Relaxed structures: ZrTe

The amount of Ca in ZrTe was varied, by putting it in place of one Zr atom in cells of 36, 16 and 8 atoms. In each cell the atoms and the lattice relaxed.

ZrTe (P-6m2), relaxed in HISS:
{"group": "P-6m2", "cell": {"a": 3.77, "c": 3.842}, "sites": [["Te", "1d", "1/3", "2/3", 0.5], ["Zr", "1a", 0, 0, 0]]}

Ca substituting for Zr in ZrTe (P-6m2), 5.56% Ca, relaxed in r2SCAN:
{"group": "R3m", "cell": {"a": 11.477, "c": 23.28}, "sites": [["Ca", "3a", 0, 0, 0.6664], ["Te", "9b", 0.1078, 0.5539, 0.2479], ["Te", "9b", 0.108, 0.554, 0.4183], ["Te", "9b", 0.1099, 0.555, 0.0831], ["Te", "9b", 0.1105, 0.2209, 0.0839], ["Te", "9b", 0.1106, 0.5553, 0.9172], ["Te", "9b", 0.1108, 0.2215, 0.9162], ["Zr", "3a", 0, 0, 0.1676], ["Zr", "3a", 0, 0, 0.3336], ["Zr", "3a", 0, 0, 0.4995], ["Zr", "3a", 0, 0, 0.8329], ["Zr", "3a", 0, 0, 0.9999], ["Zr", "18c", 0.0013, 0.3372, 0.6667], ["Zr", "18c", 0.0014, 0.334, 0.8334]]}

Ca substituting for Zr in ZrTe (P-6m2), 5.56% Ca, relaxed in PBEsol:
{"group": "R3m", "cell": {"a": 11.274, "c": 23.151}, "sites": [["Ca", "3a", 0, 0, 0.9998], ["Te", "9b", 0.108, 0.554, 0.5814], ["Te", "9b", 0.1081, 0.5541, 0.7515], ["Te", "9b", 0.1098, 0.5549, 0.4164], ["Te", "9b", 0.1104, 0.2208, 0.4172], ["Te", "9b", 0.1104, 0.5552, 0.2507], ["Te", "9b", 0.1107, 0.2214, 0.2494], ["Zr", "3a", 0, 0, 0.1661], ["Zr", "3a", 0, 0, 0.3332], ["Zr", "3a", 0, 0, 0.501], ["Zr", "3a", 0, 0, 0.6669], ["Zr", "3a", 0, 0, 0.833], ["Zr", "18c", 0.0013, 0.3341, 0.1667], ["Zr", "18c", 0.0018, 0.3373, 0]]}

Ca substituting for Zr in ZrTe (P-6m2), 5.56% Ca, relaxed in HSE06:
{"group": "R3m", "cell": {"a": 11.369, "c": 23.192}, "sites": [["Ca", "3a", 0, 0, 0.6664], ["Te", "9b", 0.1079, 0.554, 0.2479], ["Te", "9b", 0.1081, 0.554, 0.4184], ["Te", "9b", 0.1099, 0.5549, 0.0831], ["Te", "9b", 0.1105, 0.2209, 0.0838], ["Te", "9b", 0.1106, 0.5553, 0.9172], ["Te", "9b", 0.1108, 0.2217, 0.9163], ["Zr", "3a", 0, 0, 0.1676], ["Zr", "3a", 0, 0, 0.3336], ["Zr", "3a", 0, 0, 0.4995], ["Zr", "3a", 0, 0, 0.833], ["Zr", "3a", 0, 0, 0.9998], ["Zr", "18c", 0.0011, 0.3369, 0.6667], ["Zr", "18c", 0.0015, 0.3341, 0.8334]]}

Ca substituting for Zr in ZrTe (P-6m2), 12.5% Ca, relaxed in r2SCAN:
{"group": "P-6m2", "cell": {"a": 7.709, "c": 7.778}, "sites": [["Ca", "1c", "1/3", "2/3", 0], ["Te", "2g", 0, 0, 0.2444], ["Te", "6n", 0.5021, 0.0043, 0.2576], ["Zr", "1d", "1/3", "2/3", 0.5], ["Zr", "3j", 0.3393, 0.1697, 0], ["Zr", "3k", 0.3302, 0.1651, 0.5]]}

Ca substituting for Zr in ZrTe (P-6m2), 12.5% Ca, relaxed in PBEsol:
{"group": "P-6m2", "cell": {"a": 7.573, "c": 7.73}, "sites": [["Ca", "1c", "1/3", "2/3", 0], ["Te", "2g", 0, 0, 0.2444], ["Te", "6n", 0.502, 0.004, 0.2573], ["Zr", "1d", "1/3", "2/3", 0.5], ["Zr", "3j", 0.34, 0.17, 0], ["Zr", "3k", 0.3308, 0.1654, 0.5]]}

Ca substituting for Zr in ZrTe (P-6m2), 12.5% Ca, relaxed in HSE06:
{"group": "P-6m2", "cell": {"a": 7.639, "c": 7.754}, "sites": [["Ca", "1c", "1/3", "2/3", 0], ["Te", "2g", 0, 0, 0.2432], ["Te", "6n", 0.5023, 0.0045, 0.2583], ["Zr", "1d", "1/3", "2/3", 0.5], ["Zr", "3j", 0.3403, 0.1702, 0], ["Zr", "3k", 0.3286, 0.1643, 0.5]]}

Ca substituting for Zr in ZrTe (P-6m2), 25% Ca, relaxed in r2SCAN:
8
Lattice="-3.9037 0 3.9027 3.9037 0 3.9027 -3.9037 6.7975 0" pbc="T T T"
Te 0 2.298 1.814
Te -1.952 5.614 1.951
Ca 0 0.059 3.903
Zr -1.852 3.423 3.903
Zr 1.852 3.423 3.903
Zr 0 6.729 3.903
Te -1.952 5.614 5.854
Te 0 2.298 5.992

Ca substituting for Zr in ZrTe (P-6m2), 25% Ca, relaxed in PBEsol:
8
Lattice="-3.8329 0 3.8748 3.8329 0 3.8748 -3.8329 6.6773 0" pbc="T T T"
Te 0 2.256 1.803
Te -1.916 5.516 1.937
Ca 0 0.053 3.875
Zr -1.828 3.364 3.875
Zr 1.828 3.364 3.875
Zr 0 6.609 3.875
Te -1.916 5.516 5.812
Te 0 2.256 5.947

Ca substituting for Zr in ZrTe (P-6m2), 25% Ca, relaxed in HSE06:
8
Lattice="-3.8709 0 3.8918 3.8709 0 3.8918 -3.8709 6.7385 0" pbc="T T T"
Te 0 2.279 1.798
Te -1.935 5.563 1.946
Ca 0 0.063 3.892
Zr -1.83 3.393 3.892
Zr 1.83 3.393 3.892
Zr 0 6.668 3.892
Te -1.935 5.563 5.838
Te 0 2.279 5.986

Ca substituting for Zr in ZrTe (P-6m2), 25% Ca, relaxed in HISS:
8
Lattice="-3.8731 0 3.8848 3.8731 0 3.8848 -3.8731 6.7354 0" pbc="T T T"
Te 0 2.278 1.795
Te -1.937 5.561 1.942
Ca 0 0.065 3.885
Zr -1.825 3.389 3.885
Zr 1.825 3.389 3.885
Zr 0 6.666 3.885
Te -1.937 5.561 5.827
Te 0 2.278 5.975
